Relaxed structures: Ge4SnC3

Biaxial strain was applied to Ge4SnC3 in the (0001) plane. Positive strain is tensile. Indices refer to the conventional cell of the ordered crystal (P3m1). The atoms and the rest of the lattice relaxed, so that the only stress is the imposed one.

Ge4SnC3 (P3m1), +0.5% biaxial strain in the (0001) plane, relaxed in PBE (GPAW):
{"group": "P3m1", "cell": {"a": 3.531, "c": 12.1}, "sites": [["C", "1c", "2/3", "1/3", 0.2855], ["C", "1c", "2/3", "1/3", 0.8078], ["C", "1c", "2/3", "1/3", 0.9397], ["Ge", "1a", 0, 0, 0.5484], ["Ge", "1a", 0, 0, 0.7536], ["Ge", "1a", 0, 0, 0.9964], ["Ge", "1c", "2/3", "1/3", 0.4493], ["Sn", "1a", 0, 0, 0.2193]]}

Ge4SnC3 (P3m1), +1% biaxial strain in the (0001) plane, relaxed in PBE (GPAW):
{"group": "P3m1", "cell": {"a": 3.549, "c": 12.081}, "sites": [["C", "1c", "2/3", "1/3", 0.2853], ["C", "1c", "2/3", "1/3", 0.8077], ["C", "1c", "2/3", "1/3", 0.9399], ["Ge", "1a", 0, 0, 0.548], ["Ge", "1a", 0, 0, 0.7535], ["Ge", "1a", 0, 0, 0.9965], ["Ge", "1c", "2/3", "1/3", 0.4496], ["Sn", "1a", 0, 0, 0.2195]]}

Ge4SnC3 (P3m1), +1.5% biaxial strain in the (0001) plane, relaxed in PBE (GPAW):
{"group": "P3m1", "cell": {"a": 3.566, "c": 12.065}, "sites": [["C", "1c", "2/3", "1/3", 0.2852], ["C", "1c", "2/3", "1/3", 0.8076], ["C", "1c", "2/3", "1/3", 0.9399], ["Ge", "1a", 0, 0, 0.5476], ["Ge", "1a", 0, 0, 0.7534], ["Ge", "1a", 0, 0, 0.9965], ["Ge", "1c", "2/3", "1/3", 0.4499], ["Sn", "1a", 0, 0, 0.2199]]}

Ge4SnC3 (P3m1), +1.5% biaxial strain in the (0001) plane, other dimensions held, relaxed in PBE (GPAW):
{"group": "P3m1", "cell": {"a": 3.566, "c": 12.125}, "sites": [["C", "1c", "2/3", "1/3", 0.2854], ["C", "1c", "2/3", "1/3", 0.8079], ["C", "1c", "2/3", "1/3", 0.9396], ["Ge", "1a", 0, 0, 0.5476], ["Ge", "1a", 0, 0, 0.7535], ["Ge", "1a", 0, 0, 0.9964], ["Ge", "1c", "2/3", "1/3", 0.4497], ["Sn", "1a", 0, 0, 0.2199]]}
